Relaxed structures: HfTiSi2C4

In HfTiSi2C4, every Si atom was replaced by Ge or Sn. Each began in the structure of HfTiSi2C4, and the atoms and the lattice relaxed within its symmetry.

HfTiSi2C4 (P3m1), relaxed in r2SCAN (our DFT code):
{"group": "P3m1", "cell": {"a": 3.24, "c": 10.892}, "sites": [["C", "1a", 0, 0, 0.7462], ["C", "1b", "1/3", "2/3", 0.005], ["C", "1b", "1/3", "2/3", 0.5209], ["C", "1c", "2/3", "1/3", 0.2328], ["Hf", "1c", "2/3", "1/3", 0.4366], ["Si", "1b", "1/3", "2/3", 0.1794], ["Si", "1b", "1/3", "2/3", 0.6946], ["Ti", "1a", 0, 0, 0.9364]]}

HfTiSi2C4 (P3m1), relaxed in AM05 (VASP):
{"group": "P3m1", "cell": {"a": 3.224, "c": 10.87}, "sites": [["C", "1a", 0, 0, 0.7462], ["C", "1b", "1/3", "2/3", 0.005], ["C", "1b", "1/3", "2/3", 0.5211], ["C", "1c", "2/3", "1/3", 0.2328], ["Hf", "1c", "2/3", "1/3", 0.4358], ["Si", "1b", "1/3", "2/3", 0.18], ["Si", "1b", "1/3", "2/3", 0.6953], ["Ti", "1a", 0, 0, 0.9358]]}

HfTiSi2C4 (P3m1), relaxed in r2SCAN+D3(BJ) (our DFT code):
{"group": "P3m1", "cell": {"a": 3.228, "c": 10.858}, "sites": [["C", "1a", 0, 0, 0.7462], ["C", "1b", "1/3", "2/3", 0.005], ["C", "1b", "1/3", "2/3", 0.5212], ["C", "1c", "2/3", "1/3", 0.2327], ["Hf", "1c", "2/3", "1/3", 0.4364], ["Si", "1b", "1/3", "2/3", 0.1794], ["Si", "1b", "1/3", "2/3", 0.6949], ["Ti", "1a", 0, 0, 0.9363]]}

HfTiSi2C4 (P3m1), relaxed in MS0 (VASP):
{"group": "P3m1", "cell": {"a": 3.24, "c": 10.911}, "sites": [["C", "1a", 0, 0, 0.7455], ["C", "1b", "1/3", "2/3", 0.0059], ["C", "1b", "1/3", "2/3", 0.5205], ["C", "1c", "2/3", "1/3", 0.2333], ["Hf", "1c", "2/3", "1/3", 0.4367], ["Si", "1b", "1/3", "2/3", 0.1799], ["Si", "1b", "1/3", "2/3", 0.6938], ["Ti", "1a", 0, 0, 0.9365]]}

HfTiSi2C4 (P3m1), relaxed in HSE06 (our DFT code):
{"group": "P3m1", "cell": {"a": 3.238, "c": 10.86}, "sites": [["C", "1a", 0, 0, 0.747], ["C", "1b", "1/3", "2/3", 0.0038], ["C", "1b", "1/3", "2/3", 0.5213], ["C", "1c", "2/3", "1/3", 0.2324], ["Hf", "1c", "2/3", "1/3", 0.4369], ["Si", "1b", "1/3", "2/3", 0.1788], ["Si", "1b", "1/3", "2/3", 0.6953], ["Ti", "1a", 0, 0, 0.9366]]}

HfTiSi2C4 (P3m1), relaxed in vdW-DF-cx (SIESTA):
{"group": "P3m1", "cell": {"a": 3.248, "c": 10.934}, "sites": [["C", "1a", 0, 0, 0.7472], ["C", "1b", "1/3", "2/3", 0.0039], ["C", "1b", "1/3", "2/3", 0.5206], ["C", "1c", "2/3", "1/3", 0.2334], ["Hf", "1c", "2/3", "1/3", 0.4359], ["Si", "1b", "1/3", "2/3", 0.1797], ["Si", "1b", "1/3", "2/3", 0.6953], ["Ti", "1a", 0, 0, 0.9362]]}

HfTiGe2C4 (P3m1), relaxed in PBEsol (our DFT code):
{"group": "P3m1", "cell": {"a": 3.312, "c": 11.076}, "sites": [["C", "1a", 0, 0, 0.7515], ["C", "1b", "1/3", "2/3", 0.5149], ["C", "1b", "1/3", "2/3", 0.9986], ["C", "1c", "2/3", "1/3", 0.2381], ["Ge", "1b", "1/3", "2/3", 0.18], ["Ge", "1b", "1/3", "2/3", 0.6953], ["Hf", "1c", "2/3", "1/3", 0.4367], ["Ti", "1a", 0, 0, 0.9369]]}

HfTiGe2C4 (P3m1), relaxed in AM05 (VASP):
{"group": "P3m1", "cell": {"a": 3.324, "c": 11.092}, "sites": [["C", "1a", 0, 0, 0.7518], ["C", "1b", "1/3", "2/3", 0.5139], ["C", "1b", "1/3", "2/3", 0.9982], ["C", "1c", "2/3", "1/3", 0.2389], ["Ge", "1b", "1/3", "2/3", 0.1803], ["Ge", "1b", "1/3", "2/3", 0.695], ["Hf", "1c", "2/3", "1/3", 0.4369], ["Ti", "1a", 0, 0, 0.937]]}

HfTiGe2C4 (P3m1), relaxed in r2SCAN+D3(BJ) (our DFT code):
{"group": "P3m1", "cell": {"a": 3.317, "c": 11.059}, "sites": [["C", "1a", 0, 0, 0.7511], ["C", "1b", "1/3", "2/3", 0.5148], ["C", "1b", "1/3", "2/3", 0.999], ["C", "1c", "2/3", "1/3", 0.2381], ["Ge", "1b", "1/3", "2/3", 0.1798], ["Ge", "1b", "1/3", "2/3", 0.6948], ["Hf", "1c", "2/3", "1/3", 0.4373], ["Ti", "1a", 0, 0, 0.9372]]}

HfTiGe2C4 (P3m1), relaxed in MS0 (VASP):
{"group": "P3m1", "cell": {"a": 3.325, "c": 11.097}, "sites": [["C", "1a", 0, 0, 0.7498], ["C", "1b", "1/3", "2/3", 0.0006], ["C", "1b", "1/3", "2/3", 0.5138], ["C", "1c", "2/3", "1/3", 0.239], ["Ge", "1b", "1/3", "2/3", 0.1813], ["Ge", "1b", "1/3", "2/3", 0.6928], ["Hf", "1c", "2/3", "1/3", 0.4374], ["Ti", "1a", 0, 0, 0.9373]]}

HfTiGe2C4 (P3m1), relaxed in HSE06 (our DFT code):
{"group": "P3m1", "cell": {"a": 3.327, "c": 11.06}, "sites": [["C", "1a", 0, 0, 0.7517], ["C", "1b", "1/3", "2/3", 0.5151], ["C", "1b", "1/3", "2/3", 0.9978], ["C", "1c", "2/3", "1/3", 0.2377], ["Ge", "1b", "1/3", "2/3", 0.1794], ["Ge", "1b", "1/3", "2/3", 0.6954], ["Hf", "1c", "2/3", "1/3", 0.4377], ["Ti", "1a", 0, 0, 0.9373]]}

HfTiSn2C4 (P3m1), relaxed in PBEsol (our DFT code):
{"group": "P3m1", "cell": {"a": 3.505, "c": 11.384}, "sites": [["C", "1a", 0, 0, 0.7613], ["C", "1b", "1/3", "2/3", 0.5023], ["C", "1b", "1/3", "2/3", 0.9864], ["C", "1c", "2/3", "1/3", 0.249], ["Hf", "1c", "2/3", "1/3", 0.4387], ["Sn", "1b", "1/3", "2/3", 0.1807], ["Sn", "1b", "1/3", "2/3", 0.6955], ["Ti", "1a", 0, 0, 0.9381]]}

HfTiSn2C4 (P3m1), relaxed in AM05 (VASP):
{"group": "P3m1", "cell": {"a": 3.511, "c": 11.394}, "sites": [["C", "1a", 0, 0, 0.7614], ["C", "1b", "1/3", "2/3", 0.5017], ["C", "1b", "1/3", "2/3", 0.9863], ["C", "1c", "2/3", "1/3", 0.2496], ["Hf", "1c", "2/3", "1/3", 0.4388], ["Sn", "1b", "1/3", "2/3", 0.181], ["Sn", "1b", "1/3", "2/3", 0.6952], ["Ti", "1a", 0, 0, 0.9381]]}

HfTiSn2C4 (P3m1), relaxed in r2SCAN+D3(BJ) (our DFT code):
{"group": "P3m1", "cell": {"a": 3.51, "c": 11.388}, "sites": [["C", "1a", 0, 0, 0.7607], ["C", "1b", "1/3", "2/3", 0.5024], ["C", "1b", "1/3", "2/3", 0.9869], ["C", "1c", "2/3", "1/3", 0.2489], ["Hf", "1c", "2/3", "1/3", 0.439], ["Sn", "1b", "1/3", "2/3", 0.1809], ["Sn", "1b", "1/3", "2/3", 0.6954], ["Ti", "1a", 0, 0, 0.9379]]}

HfTiSn2C4 (P3m1), relaxed in MS0 (VASP):
{"group": "P3m1", "cell": {"a": 3.526, "c": 11.443}, "sites": [["C", "1a", 0, 0, 0.7603], ["C", "1b", "1/3", "2/3", 0.5006], ["C", "1b", "1/3", "2/3", 0.987], ["C", "1c", "2/3", "1/3", 0.2507], ["Hf", "1c", "2/3", "1/3", 0.4393], ["Sn", "1b", "1/3", "2/3", 0.1821], ["Sn", "1b", "1/3", "2/3", 0.6938], ["Ti", "1a", 0, 0, 0.9381]]}

HfTiSn2C4 (P3m1), relaxed in HSE06 (our DFT code):
{"group": "P3m1", "cell": {"a": 3.515, "c": 11.384}, "sites": [["C", "1a", 0, 0, 0.7608], ["C", "1b", "1/3", "2/3", 0.5032], ["C", "1b", "1/3", "2/3", 0.9862], ["C", "1c", "2/3", "1/3", 0.2481], ["Hf", "1c", "2/3", "1/3", 0.4391], ["Sn", "1b", "1/3", "2/3", 0.1808], ["Sn", "1b", "1/3", "2/3", 0.6963], ["Ti", "1a", 0, 0, 0.9375]]}

HfTiSn2C4 (P3m1), relaxed in vdW-DF-cx (SIESTA):
{"group": "P3m1", "cell": {"a": 3.528, "c": 11.478}, "sites": [["C", "1a", 0, 0, 0.7621], ["C", "1b", "1/3", "2/3", 0.5012], ["C", "1b", "1/3", "2/3", 0.9857], ["C", "1c", "2/3", "1/3", 0.2503], ["Hf", "1c", "2/3", "1/3", 0.4388], ["Sn", "1b", "1/3", "2/3", 0.1808], ["Sn", "1b", "1/3", "2/3", 0.6947], ["Ti", "1a", 0, 0, 0.9384]]}

HfTiGe2C4 (P3m1), held on the lattice of HfTiSi2C4, relaxed in r2SCAN (our DFT code):
{"group": "P3m1", "cell": {"a": 3.24, "c": 10.892}, "sites": [["C", "1a", 0, 0, 0.7509], ["C", "1b", "1/3", "2/3", 0.5164], ["C", "1b", "1/3", "2/3", 0.9998], ["C", "1c", "2/3", "1/3", 0.2372], ["Ge", "1b", "1/3", "2/3", 0.1798], ["Ge", "1b", "1/3", "2/3", 0.6955], ["Hf", "1c", "2/3", "1/3", 0.436], ["Ti", "1a", 0, 0, 0.9365]]}

HfTiGe2C4 (P3m1), held on the lattice of HfTiSi2C4, relaxed in PBEsol (our DFT code):
{"group": "P3m1", "cell": {"a": 3.224, "c": 10.872}, "sites": [["C", "1a", 0, 0, 0.7512], ["C", "1b", "1/3", "2/3", 0.5167], ["C", "1b", "1/3", "2/3", 0.9996], ["C", "1c", "2/3", "1/3", 0.237], ["Ge", "1b", "1/3", "2/3", 0.1799], ["Ge", "1b", "1/3", "2/3", 0.6962], ["Hf", "1c", "2/3", "1/3", 0.4352], ["Ti", "1a", 0, 0, 0.9361]]}

HfTiGe2C4 (P3m1), held on the lattice of HfTiSi2C4, relaxed in AM05 (VASP):
{"group": "P3m1", "cell": {"a": 3.224, "c": 10.87}, "sites": [["C", "1a", 0, 0, 0.7517], ["C", "1b", "1/3", "2/3", 0.516], ["C", "1b", "1/3", "2/3", 0.9991], ["C", "1c", "2/3", "1/3", 0.2378], ["Ge", "1b", "1/3", "2/3", 0.18], ["Ge", "1b", "1/3", "2/3", 0.696], ["Hf", "1c", "2/3", "1/3", 0.4352], ["Ti", "1a", 0, 0, 0.9361]]}

HfTiGe2C4 (P3m1), held on the lattice of HfTiSi2C4, relaxed in r2SCAN+D3(BJ) (our DFT code):
{"group": "P3m1", "cell": {"a": 3.228, "c": 10.858}, "sites": [["C", "1a", 0, 0, 0.7508], ["C", "1b", "1/3", "2/3", 0.5166], ["C", "1b", "1/3", "2/3", 0.9999], ["C", "1c", "2/3", "1/3", 0.237], ["Ge", "1b", "1/3", "2/3", 0.1798], ["Ge", "1b", "1/3", "2/3", 0.6957], ["Hf", "1c", "2/3", "1/3", 0.4358], ["Ti", "1a", 0, 0, 0.9364]]}

HfTiGe2C4 (P3m1), held on the lattice of HfTiSi2C4, relaxed in MS0 (VASP):
{"group": "P3m1", "cell": {"a": 3.24, "c": 10.911}, "sites": [["C", "1a", 0, 0, 0.7499], ["C", "1b", "1/3", "2/3", 0.001], ["C", "1b", "1/3", "2/3", 0.5162], ["C", "1c", "2/3", "1/3", 0.2374], ["Ge", "1b", "1/3", "2/3", 0.1804], ["Ge", "1b", "1/3", "2/3", 0.6947], ["Hf", "1c", "2/3", "1/3", 0.4359], ["Ti", "1a", 0, 0, 0.9365]]}

HfTiGe2C4 (P3m1), held on the lattice of HfTiSi2C4, relaxed in HSE06 (our DFT code):
{"group": "P3m1", "cell": {"a": 3.238, "c": 10.86}, "sites": [["C", "1a", 0, 0, 0.7514], ["C", "1b", "1/3", "2/3", 0.5167], ["C", "1b", "1/3", "2/3", 0.9987], ["C", "1c", "2/3", "1/3", 0.2367], ["Ge", "1b", "1/3", "2/3", 0.1793], ["Ge", "1b", "1/3", "2/3", 0.6962], ["Hf", "1c", "2/3", "1/3", 0.4362], ["Ti", "1a", 0, 0, 0.9366]]}
